Relaxed structures: TiMoS4

Sheets with different numbers of (100) layers were taken from layered TiMoS4, stacked as in the bulk. Indices refer to the conventional cell of the ordered crystal (Cm). On the hexagonal axes of the simpler crystal in which Ti and Mo aren't told apart, (100) is of the type {0001}. Each sheet stands free in vacuum, and its atoms and in-plane lattice relaxed.

A sheet of TiMoS4 (Cm), 1 layer, relaxed in PBE+D3(BJ) (VASP):
6
Lattice="5.6343 0 0 0 3.1992 0 0 0 16.0647" pbc="T T F"
S 3.737 0 6.492
S 0.944 1.6 6.482
Ti 0.036 0 8.027
Mo 2.81 1.6 8.027
S 3.737 0 9.563
S 0.944 1.6 9.572

A sheet of TiMoS4 (Cm), 2 layers, relaxed in PBE+D3(BJ) (VASP):
12
Lattice="5.6279 0 0 0 3.1961 0 0 0 21.8324" pbc="T T F"
S 0.94 1.598 6.443
S 3.729 0 6.451
Ti 0.035 0 7.984
Mo 2.808 1.598 7.994
S 3.741 0 9.514
S 0.948 1.598 9.529
S 5.578 0 12.3
S 2.744 1.598 12.301
Mo 1.816 0 13.82
Ti 4.663 1.598 13.84
S 5.579 0 15.383
S 2.732 1.598 15.37
